Relaxed structures: Ti3VB4

Biaxial strain was applied to Ti3VB4 in the (001) plane. Positive strain is tensile. Indices refer to the conventional cell of the ordered crystal (Pm). The atoms and the rest of the lattice relaxed, so that the only stress is the imposed one.

Ti3VB4 (Pm), relaxed in vdW-DF2 (SIESTA):
{"group": "Pm", "cell": {"a": 4.578, "b": 3.068, "c": 6.11, "beta": 90.68}, "sites": [["B", "1a", 0.0971, 0, 0.5267], ["B", "1a", 0.4059, 0, 0.0318], ["B", "1b", 0.6061, 0.5, 0.9733], ["B", "1b", 0.8955, 0.5, 0.4638], ["Ti", "1a", 0.6222, 0, 0.6757], ["Ti", "1b", 0.1181, 0.5, 0.8287], ["Ti", "1b", 0.3775, 0.5, 0.3216], ["V", "1a", 0.8775, 0, 0.1786]]}

Ti3VB4 (Pm), +1% biaxial strain in the (001) plane, relaxed in PBE (VASP):
{"group": "Pm", "cell": {"a": 4.554, "b": 3.054, "c": 5.984, "beta": 90.76}, "sites": [["B", "1a", 0.0957, 0, 0.5259], ["B", "1a", 0.4074, 0, 0.0314], ["B", "1b", 0.6058, 0.5, 0.974], ["B", "1b", 0.8963, 0.5, 0.4637], ["Ti", "1a", 0.6239, 0, 0.6758], ["Ti", "1b", 0.1198, 0.5, 0.8283], ["Ti", "1b", 0.3761, 0.5, 0.3218], ["V", "1a", 0.8751, 0, 0.179]]}

Ti3VB4 (Pm), +1% biaxial strain in the (001) plane, relaxed in vdW-DF2 (SIESTA):
{"group": "Pm", "cell": {"a": 4.623, "b": 3.099, "c": 6.08, "beta": 90.7}, "sites": [["B", "1a", 0.0959, 0, 0.5266], ["B", "1a", 0.4076, 0, 0.0316], ["B", "1b", 0.6051, 0.5, 0.973], ["B", "1b", 0.8965, 0.5, 0.4638], ["Ti", "1a", 0.6231, 0, 0.6752], ["Ti", "1b", 0.1187, 0.5, 0.8294], ["Ti", "1b", 0.3768, 0.5, 0.3223], ["V", "1a", 0.8763, 0, 0.1783]]}

Ti3VB4 (Pm), +2% biaxial strain in the (001) plane, relaxed in PBE (VASP):
{"group": "Pm", "cell": {"a": 4.6, "b": 3.084, "c": 5.957, "beta": 90.78}, "sites": [["B", "1a", 0.0944, 0, 0.5257], ["B", "1a", 0.409, 0, 0.0312], ["B", "1b", 0.6047, 0.5, 0.9738], ["B", "1b", 0.8973, 0.5, 0.4638], ["Ti", "1a", 0.625, 0, 0.6754], ["Ti", "1b", 0.1206, 0.5, 0.8288], ["Ti", "1b", 0.3753, 0.5, 0.3224], ["V", "1a", 0.8737, 0, 0.1787]]}

Ti3VB4 (Pm), +2% biaxial strain in the (001) plane, relaxed in vdW-DF2 (SIESTA):
{"group": "Pm", "cell": {"a": 4.669, "b": 3.129, "c": 6.051, "beta": 90.71}, "sites": [["B", "1a", 0.0946, 0, 0.5264], ["B", "1a", 0.4092, 0, 0.0314], ["B", "1b", 0.6039, 0.5, 0.9727], ["B", "1b", 0.8976, 0.5, 0.4639], ["Ti", "1a", 0.6243, 0, 0.6747], ["Ti", "1b", 0.1193, 0.5, 0.8301], ["Ti", "1b", 0.3762, 0.5, 0.3229], ["V", "1a", 0.8749, 0, 0.1779]]}

Ti3VB4 (Pm), +3% biaxial strain in the (001) plane, relaxed in PBE (VASP):
{"group": "Pm", "cell": {"a": 4.645, "b": 3.114, "c": 5.93, "beta": 90.81}, "sites": [["B", "1a", 0.093, 0, 0.5255], ["B", "1a", 0.4108, 0, 0.031], ["B", "1b", 0.6035, 0.5, 0.9737], ["B", "1b", 0.8984, 0.5, 0.464], ["Ti", "1a", 0.6261, 0, 0.675], ["Ti", "1b", 0.1215, 0.5, 0.8294], ["Ti", "1b", 0.3745, 0.5, 0.3229], ["V", "1a", 0.8721, 0, 0.1785]]}

Ti3VB4 (Pm), +3% biaxial strain in the (001) plane, relaxed in vdW-DF2 (SIESTA):
{"group": "Pm", "cell": {"a": 4.715, "b": 3.16, "c": 6.023, "beta": 90.74}, "sites": [["B", "1a", 0.0932, 0, 0.5263], ["B", "1a", 0.4111, 0, 0.0313], ["B", "1b", 0.6029, 0.5, 0.9724], ["B", "1b", 0.8987, 0.5, 0.4639], ["Ti", "1a", 0.6253, 0, 0.6742], ["Ti", "1b", 0.1199, 0.5, 0.8308], ["Ti", "1b", 0.3755, 0.5, 0.3235], ["V", "1a", 0.8734, 0, 0.1776]]}

Ti3VB4 (Pm), +3% biaxial strain in the (001) plane, other dimensions held, relaxed in PBE (VASP):
{"group": "Pm", "cell": {"a": 4.645, "b": 3.114, "c": 6.013, "beta": 90.76}, "sites": [["B", "1a", 0.0931, 0, 0.5251], ["B", "1a", 0.4106, 0, 0.0308], ["B", "1b", 0.6038, 0.5, 0.9741], ["B", "1b", 0.8982, 0.5, 0.4643], ["Ti", "1a", 0.6257, 0, 0.6757], ["Ti", "1b", 0.1214, 0.5, 0.8286], ["Ti", "1b", 0.3747, 0.5, 0.3219], ["V", "1a", 0.8724, 0, 0.1794]]}

Ti3VB4 (Pm), +3% biaxial strain in the (001) plane, other dimensions held, relaxed in vdW-DF2 (SIESTA):
{"group": "Pm", "cell": {"a": 4.715, "b": 3.16, "c": 6.11, "beta": 90.7}, "sites": [["B", "1a", 0.0934, 0, 0.5261], ["B", "1a", 0.4108, 0, 0.0311], ["B", "1b", 0.6031, 0.5, 0.9728], ["B", "1b", 0.8985, 0.5, 0.4643], ["Ti", "1a", 0.6248, 0, 0.6749], ["Ti", "1b", 0.1198, 0.5, 0.83], ["Ti", "1b", 0.3758, 0.5, 0.3224], ["V", "1a", 0.8737, 0, 0.1784]]}
